Relaxed structures: RbBrCl2

Biaxial strain was applied to RbBrCl2 in the (0001) plane. Positive strain is tensile. Indices refer to the conventional cell of the ordered crystal (R-3m). The atoms and the rest of the lattice relaxed, so that the only stress is the imposed one.

RbBrCl2 (R-3m), relaxed in LDA (SIESTA):
{"group": "R-3m", "cell": {"a": 5.747, "c": 11.413}, "sites": [["Br", "3b", 0, 0, 0.5], ["Cl", "6c", 0, 0, 0.2899], ["Rb", "3a", 0, 0, 0]]}

RbBrCl2 (R-3m), -2% biaxial strain in the (0001) plane, relaxed in HSE06 (VASP):
{"group": "R-3m", "cell": {"a": 6.052, "c": 11.794}, "sites": [["Br", "3b", 0, 0, 0.5], ["Cl", "6c", 0, 0, 0.2981], ["Rb", "3a", 0, 0, 0]]}

RbBrCl2 (R-3m), -2% biaxial strain in the (0001) plane, relaxed in PBEsol (GPAW):
{"group": "R-3m", "cell": {"a": 5.817, "c": 11.654}, "sites": [["Br", "3b", 0, 0, 0.5], ["Cl", "6c", 0, 0, 0.2946], ["Rb", "3a", 0, 0, 0]]}

RbBrCl2 (R-3m), -2% biaxial strain in the (0001) plane, relaxed in r2SCAN (VASP):
{"group": "R-3m", "cell": {"a": 5.912, "c": 11.704}, "sites": [["Br", "3b", 0, 0, 0.5], ["Cl", "6c", 0, 0, 0.2945], ["Rb", "3a", 0, 0, 0]]}

RbBrCl2 (R-3m), -2% biaxial strain in the (0001) plane, relaxed in LDA (SIESTA):
{"group": "R-3m", "cell": {"a": 5.632, "c": 11.481}, "sites": [["Br", "3b", 0, 0, 0.5], ["Cl", "6c", 0, 0, 0.2911], ["Rb", "3a", 0, 0, 0]]}

RbBrCl2 (R-3m), -1% biaxial strain in the (0001) plane, relaxed in HSE06 (VASP):
{"group": "R-3m", "cell": {"a": 6.114, "c": 11.748}, "sites": [["Br", "3b", 0, 0, 0.5], ["Cl", "6c", 0, 0, 0.2973], ["Rb", "3a", 0, 0, 0]]}

RbBrCl2 (R-3m), -1% biaxial strain in the (0001) plane, relaxed in PBEsol (GPAW):
{"group": "R-3m", "cell": {"a": 5.876, "c": 11.615}, "sites": [["Br", "3b", 0, 0, 0.5], ["Cl", "6c", 0, 0, 0.2939], ["Rb", "3a", 0, 0, 0]]}

RbBrCl2 (R-3m), -1% biaxial strain in the (0001) plane, relaxed in r2SCAN (VASP):
{"group": "R-3m", "cell": {"a": 5.972, "c": 11.67}, "sites": [["Br", "3b", 0, 0, 0.5], ["Cl", "6c", 0, 0, 0.2939], ["Rb", "3a", 0, 0, 0]]}

RbBrCl2 (R-3m), -1% biaxial strain in the (0001) plane, relaxed in LDA (SIESTA):
{"group": "R-3m", "cell": {"a": 5.689, "c": 11.443}, "sites": [["Br", "3b", 0, 0, 0.5], ["Cl", "6c", 0, 0, 0.2905], ["Rb", "3a", 0, 0, 0]]}

RbBrCl2 (R-3m), +1% biaxial strain in the (0001) plane, relaxed in HSE06 (VASP):
{"group": "R-3m", "cell": {"a": 6.237, "c": 11.663}, "sites": [["Br", "3b", 0, 0, 0.5], ["Cl", "6c", 0, 0, 0.2958], ["Rb", "3a", 0, 0, 0]]}

RbBrCl2 (R-3m), +1% biaxial strain in the (0001) plane, relaxed in PBEsol (GPAW):
{"group": "R-3m", "cell": {"a": 5.995, "c": 11.543}, "sites": [["Br", "3b", 0, 0, 0.5], ["Cl", "6c", 0, 0, 0.2927], ["Rb", "3a", 0, 0, 0]]}

RbBrCl2 (R-3m), +1% biaxial strain in the (0001) plane, relaxed in r2SCAN (VASP):
{"group": "R-3m", "cell": {"a": 6.093, "c": 11.607}, "sites": [["Br", "3b", 0, 0, 0.5], ["Cl", "6c", 0, 0, 0.2928], ["Rb", "3a", 0, 0, 0]]}

RbBrCl2 (R-3m), +1% biaxial strain in the (0001) plane, relaxed in LDA (SIESTA):
{"group": "R-3m", "cell": {"a": 5.804, "c": 11.381}, "sites": [["Br", "3b", 0, 0, 0.5], ["Cl", "6c", 0, 0, 0.2894], ["Rb", "3a", 0, 0, 0]]}

RbBrCl2 (R-3m), +2% biaxial strain in the (0001) plane, relaxed in HSE06 (VASP):
{"group": "R-3m", "cell": {"a": 6.299, "c": 11.62}, "sites": [["Br", "3b", 0, 0, 0.5], ["Cl", "6c", 0, 0, 0.2951], ["Rb", "3a", 0, 0, 0]]}

RbBrCl2 (R-3m), +2% biaxial strain in the (0001) plane, relaxed in PBEsol (GPAW):
{"group": "R-3m", "cell": {"a": 6.054, "c": 11.508}, "sites": [["Br", "3b", 0, 0, 0.5], ["Cl", "6c", 0, 0, 0.292], ["Rb", "3a", 0, 0, 0]]}

RbBrCl2 (R-3m), +2% biaxial strain in the (0001) plane, relaxed in r2SCAN (VASP):
{"group": "R-3m", "cell": {"a": 6.153, "c": 11.576}, "sites": [["Br", "3b", 0, 0, 0.5], ["Cl", "6c", 0, 0, 0.2923], ["Rb", "3a", 0, 0, 0]]}

RbBrCl2 (R-3m), +2% biaxial strain in the (0001) plane, relaxed in LDA (SIESTA):
{"group": "R-3m", "cell": {"a": 5.861, "c": 11.347}, "sites": [["Br", "3b", 0, 0, 0.5], ["Cl", "6c", 0, 0, 0.2888], ["Rb", "3a", 0, 0, 0]]}

RbBrCl2 (R-3m), +2% biaxial strain in the (0001) plane, other dimensions held, relaxed in HSE06 (VASP):
{"group": "R-3m", "cell": {"a": 6.299, "c": 11.704}, "sites": [["Br", "3b", 0, 0, 0.5], ["Cl", "6c", 0, 0, 0.2964], ["Rb", "3a", 0, 0, 0]]}

RbBrCl2 (R-3m), +2% biaxial strain in the (0001) plane, other dimensions held, relaxed in PBEsol (GPAW):
{"group": "R-3m", "cell": {"a": 6.054, "c": 11.578}, "sites": [["Br", "3b", 0, 0, 0.5], ["Cl", "6c", 0, 0, 0.2931], ["Rb", "3a", 0, 0, 0]]}

RbBrCl2 (R-3m), +2% biaxial strain in the (0001) plane, other dimensions held, relaxed in r2SCAN (VASP):
{"group": "R-3m", "cell": {"a": 6.153, "c": 11.637}, "sites": [["Br", "3b", 0, 0, 0.5], ["Cl", "6c", 0, 0, 0.2932], ["Rb", "3a", 0, 0, 0]]}

RbBrCl2 (R-3m), +2% biaxial strain in the (0001) plane, other dimensions held, relaxed in LDA (SIESTA):
{"group": "R-3m", "cell": {"a": 5.861, "c": 11.413}, "sites": [["Br", "3b", 0, 0, 0.5], ["Cl", "6c", 0, 0, 0.2898], ["Rb", "3a", 0, 0, 0]]}
